Relaxed structures: In3AsSb2

In In3AsSb2, every In atom was replaced by Al or Ga. Each began in the structure of In3AsSb2, and the atoms and the lattice relaxed within its symmetry.

In3AsSb2 (P-3m1), relaxed in r2SCAN (VASP):
{"group": "P-3m1", "cell": {"a": 4.161, "c": 10.598}, "sites": [["As", "1b", 0, 0, 0.5], ["In", "1a", 0, 0, 0], ["In", "2d", "1/3", "2/3", 0.3531], ["Sb", "2d", "1/3", "2/3", 0.8283]]}

In3AsSb2 (P-3m1), relaxed in OFR2 (VASP):
{"group": "P-3m1", "cell": {"a": 4.129, "c": 10.482}, "sites": [["As", "1b", 0, 0, 0.5], ["In", "1a", 0, 0, 0], ["In", "2d", "1/3", "2/3", 0.3523], ["Sb", "2d", "1/3", "2/3", 0.8281]]}

Al3AsSb2 (P-3m1), relaxed in PBEsol (VASP):
{"group": "P-3m1", "cell": {"a": 3.834, "c": 10.082}, "sites": [["Al", "1a", 0, 0, 0], ["Al", "2d", "1/3", "2/3", 0.3573], ["As", "1b", 0, 0, 0.5], ["Sb", "2d", "1/3", "2/3", 0.8267]]}

Al3AsSb2 (P-3m1), relaxed in OFR2 (VASP):
{"group": "P-3m1", "cell": {"a": 3.851, "c": 9.991}, "sites": [["Al", "1a", 0, 0, 0], ["Al", "2d", "1/3", "2/3", 0.3562], ["As", "1b", 0, 0, 0.5], ["Sb", "2d", "1/3", "2/3", 0.8272]]}

Ga3AsSb2 (P-3m1), relaxed in r2SCAN (VASP):
{"group": "P-3m1", "cell": {"a": 3.88, "c": 10.163}, "sites": [["As", "1b", 0, 0, 0.5], ["Ga", "1a", 0, 0, 0], ["Ga", "2d", "1/3", "2/3", 0.3587], ["Sb", "2d", "1/3", "2/3", 0.8309]]}

Ga3AsSb2 (P-3m1), relaxed in PBEsol (VASP):
{"group": "P-3m1", "cell": {"a": 3.846, "c": 10.138}, "sites": [["As", "1b", 0, 0, 0.5], ["Ga", "1a", 0, 0, 0], ["Ga", "2d", "1/3", "2/3", 0.3583], ["Sb", "2d", "1/3", "2/3", 0.8299]]}

Ga3AsSb2 (P-3m1), relaxed in OFR2 (VASP):
{"group": "P-3m1", "cell": {"a": 3.856, "c": 10.067}, "sites": [["As", "1b", 0, 0, 0.5], ["Ga", "1a", 0, 0, 0], ["Ga", "2d", "1/3", "2/3", 0.3575], ["Sb", "2d", "1/3", "2/3", 0.8304]]}

Ga3AsSb2 (P-3m1), held on the lattice of In3AsSb2, relaxed in r2SCAN (VASP):
{"group": "P-3m1", "cell": {"a": 4.161, "c": 10.597}, "sites": [["As", "1b", 0, 0, 0.5], ["Ga", "1a", 0, 0, 0], ["Ga", "2d", "1/3", "2/3", 0.3654], ["Sb", "2d", "1/3", "2/3", 0.8423]]}

Ga3AsSb2 (P-3m1), held on the lattice of In3AsSb2, relaxed in PBEsol (VASP):
{"group": "P-3m1", "cell": {"a": 4.108, "c": 10.615}, "sites": [["As", "1b", 0, 0, 0.5], ["Ga", "1a", 0, 0, 0], ["Ga", "2d", "1/3", "2/3", 0.3646], ["Sb", "2d", "1/3", "2/3", 0.8395]]}

Ga3AsSb2 (P-3m1), held on the lattice of In3AsSb2, relaxed in OFR2 (VASP):
{"group": "P-3m1", "cell": {"a": 4.129, "c": 10.479}, "sites": [["As", "1b", 0, 0, 0.5], ["Ga", "1a", 0, 0, 0], ["Ga", "2d", "1/3", "2/3", 0.3628], ["Sb", "2d", "1/3", "2/3", 0.8393]]}
